Relaxed structures: NaTaN2

In NaTaN2, one N atom in 16 was replaced by O or Si. All runs used one cell of 32 atoms, in which the atoms and the lattice relaxed.

NaTaN2 (I-42d), relaxed in r2SCAN+D3(BJ):
{"group": "I-42d", "cell": {"a": 5.304, "c": 8.726}, "sites": [["N", "8d", 0.1674, 0.75, 0.625], ["Na", "4a", 0, 0, 0], ["Ta", "4b", 0, 0, 0.5]]}

O substituting for N in NaTaN2 (I-42d), 1 in 16, spin-polarized, relaxed in r2SCAN:
32
Lattice="-5.2605 5.2805 0.0045 5.2605 5.2805 -0.0045 0.0073 5.2805 -8.9843" pbc="T T T"
Ta -2.621 7.925 -8.98
N -1.746 6.609 -7.86
N 1.778 9.221 -7.856
N -3.512 9.262 -7.87
N -1.732 11.853 -7.876
Na -0.016 7.96 -6.765
Ta -2.622 10.561 -6.784
Ta 2.646 10.559 -6.753
Na 0.013 13.183 -6.741
O 1.32 6.18 -5.616
N -1.347 9.708 -5.623
N 3.986 9.708 -5.609
N 1.32 11.406 -5.616
Na -2.634 7.902 -4.487
Na 2.656 7.96 -4.467
Ta -0.007 10.559 -4.48
Ta 0.001 5.281 -4.445
N 0.891 3.981 -3.358
N -0.889 6.572 -3.352
N 4.385 6.609 -3.373
N 0.862 9.221 -3.377
Ta 0 2.645 -2.248
Na -2.65 5.27 -2.232
Na 2.652 5.282 -2.207
Ta 0 7.91 -2.242
N -1.314 3.514 -1.122
N -3.949 7.047 -1.125
N 1.32 7.047 -1.119
N -1.314 8.786 -1.122
Na 0.022 5.27 -0.011
Ta -2.628 7.91 -0.002
Na -0.02 10.563 -0.041

O substituting for N in NaTaN2 (I-42d), 1 in 16, spin-polarized, relaxed in PBEsol:
32
Lattice="-5.2593 5.2731 0.0044 5.2593 5.2731 -0.0044 0.0072 5.2731 -8.9592" pbc="T T T"
Ta -2.621 7.914 -8.955
N -1.736 11.835 -7.852
N -1.745 6.598 -7.836
N -3.509 9.247 -7.843
N 1.777 9.209 -7.834
Na -0.021 7.958 -6.761
Ta -2.625 10.548 -6.754
Ta 2.645 10.544 -6.73
Na 0.011 13.163 -6.72
O 1.319 6.178 -5.601
N -1.342 9.689 -5.612
N 3.98 9.689 -5.589
N 1.319 11.393 -5.601
Na -2.631 7.889 -4.476
Ta -0.006 10.544 -4.472
Ta 0.004 5.275 -4.443
Na 2.659 7.958 -4.44
N 0.889 3.974 -3.354
N 4.384 6.598 -3.365
N 0.862 9.209 -3.367
N -0.885 6.562 -3.345
Ta 0 2.641 -2.242
Na -2.647 5.263 -2.226
Na 2.65 5.273 -2.2
Ta 0 7.898 -2.234
N -1.314 3.51 -1.119
N -3.948 7.034 -1.122
N 1.32 7.034 -1.115
N -1.314 8.776 -1.119
Na 0.02 5.263 -0.011
Ta -2.628 7.898 -0.003
Na -0.019 10.546 -0.042

O substituting for N in NaTaN2 (I-42d), 1 in 16, spin-polarized, relaxed in r2SCAN+D3(BJ):
32
Lattice="-5.2311 5.2476 0.0049 5.2311 5.2476 -0.0049 0.0079 5.2476 -8.9407" pbc="T T T"
Ta -2.606 7.876 -8.936
N -1.719 6.567 -7.82
N -3.507 9.206 -7.829
N 1.753 9.162 -7.816
N -1.708 11.779 -7.836
Na -0.013 7.908 -6.728
Ta -2.609 10.497 -6.745
Ta 2.632 10.493 -6.717
Na 0.014 13.101 -6.708
O 1.313 6.167 -5.589
N -1.338 9.628 -5.597
N 3.963 9.628 -5.581
N 1.313 11.353 -5.589
Na -2.62 7.854 -4.466
Na 2.638 7.908 -4.451
Ta -0.006 10.493 -4.461
Ta 0.003 5.249 -4.429
N 4.344 6.567 -3.359
N 0.872 9.162 -3.362
N 0.902 3.958 -3.344
N -0.898 6.531 -3.338
Ta 0 2.629 -2.237
Na -2.636 5.236 -2.223
Na 2.637 5.25 -2.196
Ta 0 7.86 -2.23
N -1.307 3.508 -1.116
N -3.927 6.986 -1.121
N 1.313 6.986 -1.112
N -1.307 8.749 -1.116
Na 0.022 5.236 -0.01
Ta -2.614 7.86 -0.003
Na -0.019 10.498 -0.041

Si substituting for N in NaTaN2 (I-42d), 1 in 16, spin-polarized, relaxed in r2SCAN:
32
Lattice="-5.4323 5.3906 0.0507 5.4323 5.3906 -0.0507 0.0842 5.3906 -8.9193" pbc="T T T"
Na 0.053 5.371 -8.837
N -3.479 9.404 -7.897
N 1.991 9.444 -7.889
N -1.594 12.073 -7.939
N -1.835 6.702 -7.784
Na -0.075 8.391 -7.143
Ta -2.446 10.69 -6.89
Ta 2.766 10.753 -6.703
Na 0.073 13.478 -6.637
Si 1.411 6.666 -5.587
N -1.276 9.886 -5.606
N 4.097 9.886 -5.568
N 1.411 11.583 -5.587
Na -2.684 8.087 -4.487
Ta 0.055 10.753 -4.471
Ta -0.165 5.299 -4.234
Na 2.897 8.391 -4.031
N 4.656 6.702 -3.39
N 0.83 9.444 -3.286
N 0.868 4.013 -3.226
N -1.017 6.682 -3.185
Na 2.769 5.371 -2.337
Ta 0.049 2.615 -2.173
Ta -0.04 8.067 -2.225
Na -2.794 5.389 -1.979
N 1.355 7.181 -1.209
N -1.348 3.44 -1.102
N -1.348 8.953 -1.102
N -4.05 7.181 -0.996
Na 0.098 5.389 -0.226
Ta 2.688 8.006 -0.083
Ta -2.655 8.067 0.02

Si substituting for N in NaTaN2 (I-42d), 1 in 16, spin-polarized, relaxed in PBEsol:
32
Lattice="-5.4144 5.3719 0.0435 5.4144 5.3719 -0.0435 0.0721 5.3719 -8.9172" pbc="T T T"
Na 5.453 10.725 -8.879
N -3.492 9.368 -7.891
N 1.97 9.406 -7.876
N -1.596 12.033 -7.931
N -1.836 6.677 -7.789
Na -0.094 8.362 -7.135
Ta -2.452 10.651 -6.89
Ta 2.751 10.715 -6.696
Na 0.061 13.429 -6.634
Si 1.399 6.655 -5.584
N -1.29 9.85 -5.598
N 4.087 9.85 -5.571
N 1.399 11.548 -5.584
Na -2.678 8.058 -4.49
Ta 0.046 10.715 -4.472
Ta -0.166 5.279 -4.234
Na 2.891 8.362 -4.033
N 4.633 6.677 -3.379
N 0.828 9.406 -3.292
N 0.875 3.997 -3.233
N -1.021 6.661 -3.193
Na 2.758 5.354 -2.333
Ta 0.048 2.61 -2.173
Ta -0.041 8.036 -2.226
Na -2.788 5.372 -1.997
N 1.35 7.152 -1.206
N -1.345 3.439 -1.104
N -1.345 8.923 -1.104
N -4.039 7.152 -1.002
Na 0.099 5.372 -0.211
Ta 2.677 7.982 -0.078
Ta -2.649 8.036 0.019

Si substituting for N in NaTaN2 (I-42d), 1 in 16, spin-polarized, relaxed in r2SCAN+D3(BJ):
32
Lattice="-5.398 5.359 0.0449 5.398 5.359 -0.0449 0.0746 5.359 -8.8594" pbc="T T T"
Na 5.439 10.695 -8.827
Ta -2.564 13.375 -8.835
N -1.576 11.996 -7.882
N -3.491 9.343 -7.84
N 1.953 9.397 -7.838
N -1.812 6.664 -7.741
Na -0.091 8.345 -7.114
Ta -2.446 10.623 -6.84
Ta 2.744 10.692 -6.656
Na 0.07 13.399 -6.595
N -1.28 9.81 -5.562
Si 1.396 6.66 -5.548
N 4.072 9.81 -5.535
N 1.396 11.537 -5.548
Na -2.675 8.04 -4.456
Ta 0.048 10.692 -4.44
Ta -0.16 5.264 -4.212
Na 2.884 8.345 -3.983
N 4.604 6.664 -3.356
N 0.84 9.397 -3.258
N 0.885 3.984 -3.212
N -1.03 6.637 -3.17
Na 2.751 5.336 -2.315
Ta 0.05 2.602 -2.155
Ta -0.041 8.016 -2.216
Na -2.776 5.356 -1.971
N 1.349 7.121 -1.21
N -1.34 3.447 -1.096
N -1.34 8.91 -1.096
N -4.03 7.121 -0.983
Na 0.096 5.356 -0.222
Ta 2.668 7.961 -0.082
